Relaxed structures: YPdAu4

In YPdAu4, every Au atom was replaced by Li or Cd. Each began in the structure of YPdAu4, and the atoms and the lattice relaxed within its symmetry.

YPdAu4 (F-43m), relaxed in r2SCAN+SOC (our DFT code):
{"group": "F-43m", "cell": {"a": 7.688}, "sites": [["Au", "16e", 0.1245, 0.1245, 0.6245], ["Pd", "4c", 0.25, 0.25, 0.25], ["Y", "4a", 0, 0, 0]]}

YPdLi4 (F-43m), unstable to distortion according to a learned potential, relaxed in PBEsol (our DFT code):
{"group": "F-43m", "cell": {"a": 7.378}, "sites": [["Li", "16e", 0.1221, 0.1221, 0.6221], ["Pd", "4c", 0.25, 0.25, 0.25], ["Y", "4a", 0, 0, 0]]}

YPdLi4 (F-43m), unstable to distortion according to a learned potential, relaxed in r2SCAN+SOC (our DFT code):
{"group": "F-43m", "cell": {"a": 7.471}, "sites": [["Li", "16e", 0.1219, 0.1219, 0.6219], ["Pd", "4c", 0.25, 0.25, 0.25], ["Y", "4a", 0, 0, 0]]}

YPdLi4 (F-43m), unstable to distortion according to a learned potential, relaxed in r2SCAN-L (VASP):
{"group": "F-43m", "cell": {"a": 7.453}, "sites": [["Li", "16e", 0.1216, 0.1216, 0.6216], ["Pd", "4c", 0.25, 0.25, 0.25], ["Y", "4a", 0, 0, 0]]}

YPdLi4 (F-43m), unstable to distortion according to a learned potential, relaxed in HSE06 (our DFT code):
{"group": "F-43m", "cell": {"a": 7.473}, "sites": [["Li", "16e", 0.122, 0.122, 0.622], ["Pd", "4c", 0.25, 0.25, 0.25], ["Y", "4a", 0, 0, 0]]}

YPdCd4 (F-43m), unstable to distortion according to a learned potential, relaxed in PBEsol (our DFT code) (doubtful: two programs disagree under PBEsol):
{"group": "F-43m", "cell": {"a": 7.894}, "sites": [["Cd", "16e", 0.1244, 0.1244, 0.6244], ["Pd", "4c", 0.25, 0.25, 0.25], ["Y", "4a", 0, 0, 0]]}

YPdCd4 (F-43m), unstable to distortion according to a learned potential, relaxed in r2SCAN+SOC (our DFT code):
{"group": "F-43m", "cell": {"a": 7.975}, "sites": [["Cd", "16e", 0.1244, 0.1244, 0.6244], ["Pd", "4c", 0.25, 0.25, 0.25], ["Y", "4a", 0, 0, 0]]}

YPdCd4 (F-43m), unstable to distortion according to a learned potential, relaxed in r2SCAN-L (VASP):
{"group": "F-43m", "cell": {"a": 8.038}, "sites": [["Cd", "16e", 0.1244, 0.1244, 0.6244], ["Pd", "4c", 0.25, 0.25, 0.25], ["Y", "4a", 0, 0, 0]]}

YPdCd4 (F-43m), unstable to distortion according to a learned potential, relaxed in HSE06 (our DFT code):
{"group": "F-43m", "cell": {"a": 8.026}, "sites": [["Cd", "16e", 0.1243, 0.1243, 0.6243], ["Pd", "4c", 0.25, 0.25, 0.25], ["Y", "4a", 0, 0, 0]]}

YPdCd4 (F-43m), held on the lattice of YPdAu4, relaxed in r2SCAN (our DFT code):
{"group": "F-43m", "cell": {"a": 7.708}, "sites": [["Cd", "16e", 0.1244, 0.1244, 0.6244], ["Pd", "4c", 0.25, 0.25, 0.25], ["Y", "4a", 0, 0, 0]]}

YPdCd4 (F-43m), held on the lattice of YPdAu4, relaxed in PBEsol (our DFT code):
{"group": "F-43m", "cell": {"a": 7.64}, "sites": [["Cd", "16e", 0.1244, 0.1244, 0.6244], ["Pd", "4c", 0.25, 0.25, 0.25], ["Y", "4a", 0, 0, 0]]}

YPdCd4 (F-43m), held on the lattice of YPdAu4, relaxed in r2SCAN+SOC (our DFT code):
{"group": "F-43m", "cell": {"a": 7.688}, "sites": [["Cd", "16e", 0.1244, 0.1244, 0.6244], ["Pd", "4c", 0.25, 0.25, 0.25], ["Y", "4a", 0, 0, 0]]}

YPdCd4 (F-43m), held on the lattice of YPdAu4, relaxed in r2SCAN-L (VASP):
{"group": "F-43m", "cell": {"a": 7.765}, "sites": [["Cd", "16e", 0.1244, 0.1244, 0.6244], ["Pd", "4c", 0.25, 0.25, 0.25], ["Y", "4a", 0, 0, 0]]}

YPdCd4 (F-43m), held on the lattice of YPdAu4, relaxed in HSE06 (our DFT code):
{"group": "F-43m", "cell": {"a": 7.717}, "sites": [["Cd", "16e", 0.1243, 0.1243, 0.6243], ["Pd", "4c", 0.25, 0.25, 0.25], ["Y", "4a", 0, 0, 0]]}
